Relaxed structures: Si4Ge2CSn

The C and Ge atoms of Si4Ge2CSn were arranged in different patterns on the sites that they share. All patterns used one cell of 16 atoms with 6 of these sites, and the atoms and the lattice relaxed.

Si4Ge2CSn (P3m1), P3m1 order with 31% unlike pairs, relaxed in PBEsol (GPAW):
{"group": "P3m1", "cell": {"a": 3.774, "c": 12.753}, "sites": [["C", "1a", 0, 0, 0.3909], ["Ge", "1a", 0, 0, 0.1005], ["Ge", "1b", "1/3", "2/3", 0.6625], ["Si", "1a", 0, 0, 0.9123], ["Si", "1b", "1/3", "2/3", 0.8492], ["Si", "1c", "2/3", "1/3", 0.1687], ["Si", "1c", "2/3", "1/3", 0.3536], ["Sn", "1a", 0, 0, 0.5624]]}

Si4Ge2CSn (P3m1), P3m1 order with 27% unlike pairs, relaxed in PBEsol (GPAW):
{"group": "P3m1", "cell": {"a": 3.787, "c": 25.324}, "sites": [["C", "1a", 0, 0, 0.3088], ["C", "1b", "1/3", "2/3", 0.6598], ["Ge", "1a", 0, 0, 0.4553], ["Ge", "1a", 0, 0, 0.7907], ["Ge", "1a", 0, 0, 0.9524], ["Ge", "1b", "1/3", "2/3", 0.1727], ["Si", "1a", 0, 0, 0.0471], ["Si", "1a", 0, 0, 0.5499], ["Si", "1b", "1/3", "2/3", 0.0786], ["Si", "1b", "1/3", "2/3", 0.5837], ["Si", "1c", "2/3", "1/3", 0.3279], ["Si", "1c", "2/3", "1/3", 0.4211], ["Si", "1c", "2/3", "1/3", 0.825], ["Si", "1c", "2/3", "1/3", 0.918], ["Sn", "1a", 0, 0, 0.2225], ["Sn", "1a", 0, 0, 0.6865]]}

Si4Ge2CSn (P3m1), P3m1 order with 23% unlike pairs, relaxed in PBEsol (GPAW):
{"group": "P3m1", "cell": {"a": 3.796, "c": 12.578}, "sites": [["C", "1b", "1/3", "2/3", 0.3268], ["Ge", "1a", 0, 0, 0.5905], ["Ge", "1a", 0, 0, 0.9157], ["Si", "1a", 0, 0, 0.106], ["Si", "1b", "1/3", "2/3", 0.1737], ["Si", "1c", "2/3", "1/3", 0.6594], ["Si", "1c", "2/3", "1/3", 0.8468], ["Sn", "1a", 0, 0, 0.3811]]}

Si4Ge2CSn (P3m1), P3m1 order with 8% unlike pairs, relaxed in PBEsol (GPAW):
{"group": "P3m1", "cell": {"a": 3.769, "c": 12.731}, "sites": [["C", "1a", 0, 0, 0.0894], ["Ge", "1a", 0, 0, 0.3811], ["Ge", "1b", "1/3", "2/3", 0.688], ["Si", "1a", 0, 0, 0.9397], ["Si", "1b", "1/3", "2/3", 0.8751], ["Si", "1c", "2/3", "1/3", 0.1274], ["Si", "1c", "2/3", "1/3", 0.313], ["Sn", "1a", 0, 0, 0.5862]]}
